Orthorhombic Sr2Rh2Fe from first principles

This crystal was derived from Sr2Rh2Ni (Immm) by replacing Ni by Fe.

How was it computed?
We optimised the atoms and lattice with plane-wave PBEsol in VASP, keeping the symmetry. We then ran r2SCAN (VASP) on the result. For comparison we relaxed it with the machine-learned potential PET-OMat-S.

Computing times, on virtual CPUs of a shared Intel Xeon server
Method | k-points | One run
PBEsol (VASP) | 11×11×11 | not given
r2SCAN (VASP) | 11×11×11 | not given
PET-OMat-S | n/a | under 1 s on 1 CPU
PBEsol+DMFT (w2dynamics) | 8×8×8 | 11 min on 8 CPUs
One run is the wall time to compute the 5-atom cell from scratch, at fixed geometry with those k-points, plus any analysis of its bands, orbitals and charges, which differs between methods. DMFT's k-points and times are for primitive cells, which can have fewer atoms, and one run covers its bands and all the iterations of its loop.

The density of states is a broadened average over interpolated bands, and can be 20% or more from the value at the Fermi level itself. Bulk Sr2Rh2Fe was computed with parallel spins. At its relaxed geometry under PBEsol, one antiparallel start ends about 50 meV per magnetic atom lower, so the moment, gap and stability given are not the ground state's.

Where are the atoms?
The crystal is orthorhombic (Immm). Its primitive cell in JSON:
{"lattice_angstrom": [[-2.0172, 2.8155, 4.7181], [2.0172, -2.8155, 4.7181], [2.0172, 2.8155, -4.7181]], "species": ["Fe", "Sr", "Sr", "Rh", "Rh"], "fractional": [[0.0, 0.5, 0.5], [0.2981, 0.2981, 0.0], [0.7019, 0.7019, 0.0], [0.2539, 0.0, 0.2539], [0.7461, 0.0, 0.7461]]}

What is known of its stability?
At 0 K, PET-OMat-S finds no imaginary vibration in a supercell of 40 atoms.

What does the calculation predict?
Property | PBEsol | PET-OMat-S | r2SCAN
Formation energy (eV/atom) | −0.038 | −0.087 | n/a
Spin moment per atom (μB) | 0.66 | n/a | 0.73
Volume per atom (Å³) | 21.44 | 22.64 | n/a
Bulk modulus (GPa) | n/a | 61 | n/a
Density of states at E_F (states/eV per atom) | 0.90 | n/a | 0.59

It has no band gap in PBEsol, and the states at the Fermi level are mainly Fe d and Rh d. Dynamical mean-field theory (PBEsol+DMFT in w2dynamics; U = 6.6 eV and J = 0.82 eV on Fe d; U = 4.5 eV and J = 0.67 eV on Rh d) describes the paramagnet at 600 K. Such results depend on U and J. The paramagnet is a bad metal, in which d electrons of Fe scatter too strongly to form quasiparticles, so it has no mass enhancement. It has unscreened d moments of up to 2.7 μB.